Relaxed structures: InSb

Shear strain was applied to InSb between [1-100] and [11-20]. The strain is the decrease of the right angle between them, in hundredths of a radian. Only the atoms relaxed in the strained cells.

InSb (P63mc), +0.75% shear strain between [1-100] and [11-20], relaxed in LDA (Quantum ESPRESSO):
{"group": "P2_1", "cell": {"a": 4.529, "b": 7.479, "c": 4.543, "beta": 119.68}, "sites": [["In", "2a", 0.3334, 0.9969, 0.6671], ["Sb", "2a", 0.3332, 0.6231, 0.668]]}

InSb (P63mc), +1.5% shear strain between [1-100] and [11-20], relaxed in LDA (Quantum ESPRESSO):
{"group": "P2_1", "cell": {"a": 4.514, "b": 7.479, "c": 4.544, "beta": 119.35}, "sites": [["In", "2a", 0.3336, 0.9969, 0.6669], ["Sb", "2a", 0.333, 0.6231, 0.6698]]}

InSb (P63mc), +2.25% shear strain between [1-100] and [11-20], relaxed in LDA (Quantum ESPRESSO):
{"group": "P2_1", "cell": {"a": 4.499, "b": 7.479, "c": 4.544, "beta": 119.03}, "sites": [["In", "2a", 0.3337, 0.9969, 0.6666], ["Sb", "2a", 0.3328, 0.6231, 0.6717]]}
